Relaxed structures: Y2Sc3N5

In Y2Sc3N5, every Sc atom was replaced by Al, Ga or In. Each began in the structure of Y2Sc3N5, and the atoms and the lattice relaxed within its symmetry.

Y2Al3N5 (R-3m), held on the lattice of Y2Sc3N5, relaxed in PBEsol (Quantum ESPRESSO):
{"group": "R-3m", "cell": {"a": 3.273, "c": 40.058}, "sites": [["Al", "3a", 0, 0, 0], ["Al", "6c", 0, 0, 0.1977], ["N", "3b", 0, 0, 0.5], ["N", "6c", 0, 0, 0.1057], ["N", "6c", 0, 0, 0.3033], ["Y", "6c", 0, 0, 0.4012]]}
